Computed properties of Zr3Ag3Cu2 (P-62m)

This crystal was modelled from Zr3Au3Cu2 (P-62m) by replacing Au by Ag.

PBEsol: plane-wave DFT, gave the structure
HSE06: hybrid DFT, relaxed for itself
PET-OMAD-S: machine-learned potential, relaxed for itself

Computing times, on virtual CPUs of a shared Intel Xeon server
Method | k-points | One run
PBEsol | 7×7×11 | 80 s on 1 CPU
r2SCAN | 7×7×11 | 94 s on 1 CPU
HSEsol | 6×6×9 | 1.8 min on 8 CPUs
HSE06 | 6×6×9 | 2.4 min on 8 CPUs
PET-OMAD-S | n/a | under 1 s on 1 CPU
One run is the wall time to compute the 8-atom cell from scratch, at fixed geometry with those k-points, plus any analysis of its bands, orbitals and charges, which differs between methods.

HSE06 tends to make a metal's bands too wide and its moments too large, so a GGA is often nearer to measurement. The density of states is a broadened average over interpolated bands, and can be 20% or more from the value at the Fermi level itself.

The crystal is hexagonal (P-62m). Its primitive cell in extended XYZ format, in Å:
8
Lattice="7.035 0 0 -3.5175 6.0925 0 0 0 3.2983" pbc="T T T"
Cu 0 4.062 1.649
Cu 3.517 2.031 1.649
Zr 2.888 0 0
Zr 2.074 3.592 0
Zr -1.444 2.501 0
Ag 5.354 0 1.649
Ag 0.84 1.456 1.649
Ag -2.677 4.637 1.649

Formation energy (eV/atom): PBEsol gives −0.081, HSE06 gives 0.000, PET-OMAD-S gives −0.097
Volume per atom (Å³): PBEsol gives 17.67, HSE06 gives 18.41, PET-OMAD-S gives 17.58
Bulk modulus (GPa): PBEsol gives 121, PET-OMAD-S gives 111
Density of states at E_F (states/eV per atom): PBEsol gives 1.08, HSE06 gives 0.76
Shear modulus (GPa): PBEsol gives 32, PET-OMAD-S gives 30
Debye temperature from elasticity (K): PBEsol gives 251, PET-OMAD-S gives 242

It has no band gap in PBEsol, and the states at the Fermi level are mainly Zr d. It has none in HSEsol or HSE06 either.

At 0 K, PBEsol finds no imaginary vibration at the zone centre, though PET-OMAD-S finds it unstable, with imaginary vibration in a supercell of 32 atoms (down to 66i cm⁻¹).